Relaxed structures: Pd4AuCuSn4

A uniaxial stress strained Pd4AuCuSn4 along [010]. Positive strain is tensile. Indices refer to the conventional cell of the ordered crystal (Pm). On the hexagonal axes of the simpler crystal in which Cu and Au aren't told apart, [010] is of the type <11-20>. The atoms and the rest of the lattice relaxed, so that the only stress is the imposed one.

Pd4AuCuSn4 (Pm), relaxed in PBEsol:
{"group": "Pm", "cell": {"a": 5.493, "b": 4.438, "c": 7.624, "beta": 90.63}, "sites": [["Au", "1b", 0.9801, 0.5, 0.3241], ["Cu", "1a", 0.9974, 0, 0.8316], ["Pd", "1a", 0.2335, 0, 0.1622], ["Pd", "1a", 0.5096, 0, 0.8324], ["Pd", "1b", 0.2134, 0.5, 0.6694], ["Pd", "1b", 0.4908, 0.5, 0.3432], ["Sn", "1a", 0.3012, 0, 0.5028], ["Sn", "1a", 0.7402, 0, 0.1593], ["Sn", "1b", 0.2992, 0.5, 0.999], ["Sn", "1b", 0.7347, 0.5, 0.6761]]}

Pd4AuCuSn4 (Pm), relaxed in HSE06:
{"group": "Pm", "cell": {"a": 5.547, "b": 4.451, "c": 7.655, "beta": 90.77}, "sites": [["Au", "1b", 0.9795, 0.5, 0.3218], ["Cu", "1a", 0.995, 0, 0.831], ["Pd", "1a", 0.2334, 0, 0.1622], ["Pd", "1a", 0.5089, 0, 0.833], ["Pd", "1b", 0.2117, 0.5, 0.6691], ["Pd", "1b", 0.491, 0.5, 0.345], ["Sn", "1a", 0.306, 0, 0.5028], ["Sn", "1a", 0.738, 0, 0.1611], ["Sn", "1b", 0.3033, 0.5, 0.9987], ["Sn", "1b", 0.7332, 0.5, 0.6753]]}

Pd4AuCuSn4 (Pm), +1.2% uniaxial strain along [010], relaxed in r2SCAN:
{"group": "Pm", "cell": {"a": 5.525, "b": 4.512, "c": 7.624, "beta": 90.89}, "sites": [["Au", "1b", 0.978, 0.5, 0.3145], ["Cu", "1a", 0.9972, 0, 0.8291], ["Pd", "1a", 0.2381, 0, 0.162], ["Pd", "1a", 0.5114, 0, 0.833], ["Pd", "1b", 0.208, 0.5, 0.6691], ["Pd", "1b", 0.4905, 0.5, 0.3497], ["Sn", "1a", 0.3008, 0, 0.5049], ["Sn", "1a", 0.7422, 0, 0.1597], ["Sn", "1b", 0.3019, 0.5, 0.0001], ["Sn", "1b", 0.732, 0.5, 0.6779]]}

Pd4AuCuSn4 (Pm), +1.2% uniaxial strain along [010], relaxed in PBEsol:
{"group": "Pm", "cell": {"a": 5.478, "b": 4.491, "c": 7.58, "beta": 90.57}, "sites": [["Au", "1b", 0.9798, 0.5, 0.3207], ["Cu", "1a", 0.998, 0, 0.8297], ["Pd", "1a", 0.2345, 0, 0.1618], ["Pd", "1a", 0.5095, 0, 0.8322], ["Pd", "1b", 0.2133, 0.5, 0.6693], ["Pd", "1b", 0.49, 0.5, 0.3448], ["Sn", "1a", 0.2996, 0, 0.5039], ["Sn", "1a", 0.7406, 0, 0.16], ["Sn", "1b", 0.3009, 0.5, 0.0008], ["Sn", "1b", 0.7339, 0.5, 0.6769]]}

Pd4AuCuSn4 (Pm), +1.2% uniaxial strain along [010], relaxed in HSE06:
{"group": "Pm", "cell": {"a": 5.531, "b": 4.505, "c": 7.615, "beta": 90.68}, "sites": [["Au", "1b", 0.979, 0.5, 0.3189], ["Cu", "1a", 0.9955, 0, 0.8294], ["Pd", "1a", 0.2342, 0, 0.1622], ["Pd", "1a", 0.5087, 0, 0.8329], ["Pd", "1b", 0.212, 0.5, 0.6691], ["Pd", "1b", 0.4901, 0.5, 0.3458], ["Sn", "1a", 0.3055, 0, 0.5039], ["Sn", "1a", 0.7383, 0, 0.1615], ["Sn", "1b", 0.304, 0.5, 0.0005], ["Sn", "1b", 0.7327, 0.5, 0.6758]]}

Pd4AuCuSn4 (Pm), +2.4% uniaxial strain along [010], relaxed in r2SCAN:
{"group": "Pm", "cell": {"a": 5.511, "b": 4.565, "c": 7.583, "beta": 90.63}, "sites": [["Au", "1b", 0.9772, 0.5, 0.3133], ["Cu", "1a", 0.9981, 0, 0.8275], ["Pd", "1a", 0.2379, 0, 0.1618], ["Pd", "1a", 0.5118, 0, 0.8324], ["Pd", "1b", 0.209, 0.5, 0.6698], ["Pd", "1b", 0.4889, 0.5, 0.3493], ["Sn", "1a", 0.2999, 0, 0.5058], ["Sn", "1a", 0.7423, 0, 0.1602], ["Sn", "1b", 0.3031, 0.5, 0.0022], ["Sn", "1b", 0.7318, 0.5, 0.6777]]}

Pd4AuCuSn4 (Pm), +2.4% uniaxial strain along [010], relaxed in PBEsol:
{"group": "Pm", "cell": {"a": 5.464, "b": 4.544, "c": 7.54, "beta": 90.42}, "sites": [["Au", "1b", 0.9794, 0.5, 0.3187], ["Cu", "1a", 0.9986, 0, 0.8283], ["Pd", "1a", 0.2349, 0, 0.1613], ["Pd", "1a", 0.5097, 0, 0.8317], ["Pd", "1b", 0.2138, 0.5, 0.6696], ["Pd", "1b", 0.489, 0.5, 0.3453], ["Sn", "1a", 0.2981, 0, 0.5048], ["Sn", "1a", 0.7408, 0, 0.1606], ["Sn", "1b", 0.3021, 0.5, 0.0026], ["Sn", "1b", 0.7335, 0.5, 0.6771]]}

Pd4AuCuSn4 (Pm), +2.4% uniaxial strain along [010], relaxed in HSE06:
{"group": "Pm", "cell": {"a": 5.515, "b": 4.559, "c": 7.578, "beta": 90.51}, "sites": [["Au", "1b", 0.9786, 0.5, 0.3173], ["Cu", "1a", 0.9962, 0, 0.828], ["Pd", "1a", 0.2345, 0, 0.1621], ["Pd", "1a", 0.5088, 0, 0.8325], ["Pd", "1b", 0.2129, 0.5, 0.6696], ["Pd", "1b", 0.4889, 0.5, 0.3458], ["Sn", "1a", 0.3049, 0, 0.5047], ["Sn", "1a", 0.7385, 0, 0.1618], ["Sn", "1b", 0.3043, 0.5, 0.0023], ["Sn", "1b", 0.7324, 0.5, 0.6759]]}

Pd4AuCuSn4 (Pm), +3.6% uniaxial strain along [010], relaxed in r2SCAN:
{"group": "Pm", "cell": {"a": 5.497, "b": 4.619, "c": 7.547, "beta": 90.41}, "sites": [["Au", "1b", 0.9765, 0.5, 0.3123], ["Cu", "1a", 0.9991, 0, 0.8264], ["Pd", "1a", 0.238, 0, 0.1616], ["Pd", "1a", 0.5121, 0, 0.8317], ["Pd", "1b", 0.2098, 0.5, 0.6704], ["Pd", "1b", 0.4876, 0.5, 0.349], ["Sn", "1a", 0.2987, 0, 0.5067], ["Sn", "1a", 0.7426, 0, 0.1603], ["Sn", "1b", 0.3041, 0.5, 0.0041], ["Sn", "1b", 0.7315, 0.5, 0.6776]]}

Pd4AuCuSn4 (Pm), +3.6% uniaxial strain along [010], relaxed in PBEsol:
{"group": "Pm", "cell": {"a": 5.45, "b": 4.598, "c": 7.506, "beta": 90.29}, "sites": [["Au", "1b", 0.9788, 0.5, 0.3169], ["Cu", "1a", 0.9996, 0, 0.8271], ["Pd", "1a", 0.2353, 0, 0.1609], ["Pd", "1a", 0.5101, 0, 0.8312], ["Pd", "1b", 0.2142, 0.5, 0.6698], ["Pd", "1b", 0.488, 0.5, 0.3458], ["Sn", "1a", 0.2966, 0, 0.5057], ["Sn", "1a", 0.7411, 0, 0.1609], ["Sn", "1b", 0.3034, 0.5, 0.0043], ["Sn", "1b", 0.7329, 0.5, 0.6773]]}

Pd4AuCuSn4 (Pm), +3.6% uniaxial strain along [010], relaxed in HSE06:
{"group": "Pm", "cell": {"a": 5.502, "b": 4.612, "c": 7.545, "beta": 90.37}, "sites": [["Au", "1b", 0.9779, 0.5, 0.3155], ["Cu", "1a", 0.997, 0, 0.8267], ["Pd", "1a", 0.235, 0, 0.162], ["Pd", "1a", 0.5089, 0, 0.832], ["Pd", "1b", 0.2137, 0.5, 0.6701], ["Pd", "1b", 0.4877, 0.5, 0.3463], ["Sn", "1a", 0.3037, 0, 0.5055], ["Sn", "1a", 0.7388, 0, 0.1618], ["Sn", "1b", 0.3052, 0.5, 0.0041], ["Sn", "1b", 0.7321, 0.5, 0.6759]]}

Pd4AuCuSn4 (Pm), +3.6% uniaxial strain along [010], other dimensions held, relaxed in r2SCAN:
{"group": "Pm", "cell": {"a": 5.538, "b": 4.619, "c": 7.67, "beta": 91.1}, "sites": [["Au", "1b", 0.9751, 0.5, 0.3071], ["Cu", "1a", 0.9981, 0, 0.8257], ["Pd", "1a", 0.2426, 0, 0.1628], ["Pd", "1a", 0.5101, 0, 0.8336], ["Pd", "1b", 0.208, 0.5, 0.6702], ["Pd", "1b", 0.4873, 0.5, 0.3539], ["Sn", "1a", 0.3007, 0, 0.5067], ["Sn", "1a", 0.7448, 0, 0.1584], ["Sn", "1b", 0.3029, 0.5, 0.0031], ["Sn", "1b", 0.7304, 0.5, 0.6786]]}

Pd4AuCuSn4 (Pm), +3.6% uniaxial strain along [010], other dimensions held, relaxed in PBEsol:
{"group": "Pm", "cell": {"a": 5.493, "b": 4.598, "c": 7.624, "beta": 90.65}, "sites": [["Au", "1b", 0.978, 0.5, 0.3161], ["Cu", "1a", 0.999, 0, 0.8275], ["Pd", "1a", 0.2368, 0, 0.1619], ["Pd", "1a", 0.5082, 0, 0.8323], ["Pd", "1b", 0.2137, 0.5, 0.6701], ["Pd", "1b", 0.487, 0.5, 0.3473], ["Sn", "1a", 0.2997, 0, 0.5053], ["Sn", "1a", 0.7419, 0, 0.1596], ["Sn", "1b", 0.3032, 0.5, 0.0034], ["Sn", "1b", 0.7326, 0.5, 0.6765]]}

Pd4AuCuSn4 (Pm), +3.6% uniaxial strain along [010], other dimensions held, relaxed in HSE06:
{"group": "Pm", "cell": {"a": 5.546, "b": 4.612, "c": 7.655, "beta": 90.75}, "sites": [["Au", "1b", 0.977, 0.5, 0.3134], ["Cu", "1a", 0.9962, 0, 0.8268], ["Pd", "1a", 0.2375, 0, 0.1629], ["Pd", "1a", 0.5073, 0, 0.8332], ["Pd", "1b", 0.2126, 0.5, 0.6701], ["Pd", "1b", 0.487, 0.5, 0.3487], ["Sn", "1a", 0.3062, 0, 0.5054], ["Sn", "1a", 0.7397, 0, 0.1608], ["Sn", "1b", 0.3051, 0.5, 0.0032], ["Sn", "1b", 0.7314, 0.5, 0.6755]]}
